Relaxed structures: LuNbSe6

Hydrostatic pressure was applied to LuNbSe6. The atoms and the lattice relaxed at each pressure.

LuNbSe6 (Pm), at 1 GPa, relaxed in PBE+D3(BJ) (VASP):
{"group": "Pm", "cell": {"a": 5.261, "b": 3.55, "c": 9.373, "beta": 95.88}, "sites": [["Lu", "1b", 0.272, 0.5, 0.6597], ["Nb", "1a", 0.7118, 0, 0.3257], ["Se", "1a", 0.1105, 0, 0.872], ["Se", "1a", 0.2295, 0, 0.4303], ["Se", "1a", 0.5609, 0, 0.841], ["Se", "1b", 0.4424, 0.5, 0.1659], ["Se", "1b", 0.75, 0.5, 0.5398], ["Se", "1b", 0.923, 0.5, 0.1656]]}

LuNbSe6 (Pm), at 2 GPa, relaxed in PBE+D3(BJ) (VASP):
{"group": "Pm", "cell": {"a": 5.24, "b": 3.53, "c": 9.289, "beta": 96.0}, "sites": [["Lu", "1b", 0.2732, 0.5, 0.6611], ["Nb", "1a", 0.7115, 0, 0.3249], ["Se", "1a", 0.1081, 0, 0.8734], ["Se", "1a", 0.2296, 0, 0.4295], ["Se", "1a", 0.5635, 0, 0.8437], ["Se", "1b", 0.441, 0.5, 0.1634], ["Se", "1b", 0.7507, 0.5, 0.5411], ["Se", "1b", 0.9225, 0.5, 0.1631]]}

LuNbSe6 (Pm), at 3 GPa, relaxed in PBE+D3(BJ) (VASP):
{"group": "Pm", "cell": {"a": 5.221, "b": 3.51, "c": 9.215, "beta": 96.15}, "sites": [["Lu", "1b", 0.2748, 0.5, 0.6625], ["Nb", "1a", 0.7112, 0, 0.3243], ["Se", "1a", 0.1045, 0, 0.874], ["Se", "1a", 0.2299, 0, 0.4288], ["Se", "1a", 0.5664, 0, 0.8463], ["Se", "1b", 0.4397, 0.5, 0.161], ["Se", "1b", 0.7517, 0.5, 0.5423], ["Se", "1b", 0.9219, 0.5, 0.1609]]}

LuNbSe6 (Pm), at 4 GPa, relaxed in PBE+D3(BJ) (VASP):
{"group": "Pm", "cell": {"a": 5.195, "b": 3.491, "c": 9.139, "beta": 98.61}, "sites": [["Lu", "1b", 0.2937, 0.5, 0.6693], ["Nb", "1a", 0.7029, 0, 0.3239], ["Se", "1a", 0.0841, 0, 0.8661], ["Se", "1a", 0.2302, 0, 0.4297], ["Se", "1a", 0.611, 0, 0.8513], ["Se", "1b", 0.4176, 0.5, 0.1582], ["Se", "1b", 0.7602, 0.5, 0.5435], ["Se", "1b", 0.9003, 0.5, 0.158]]}
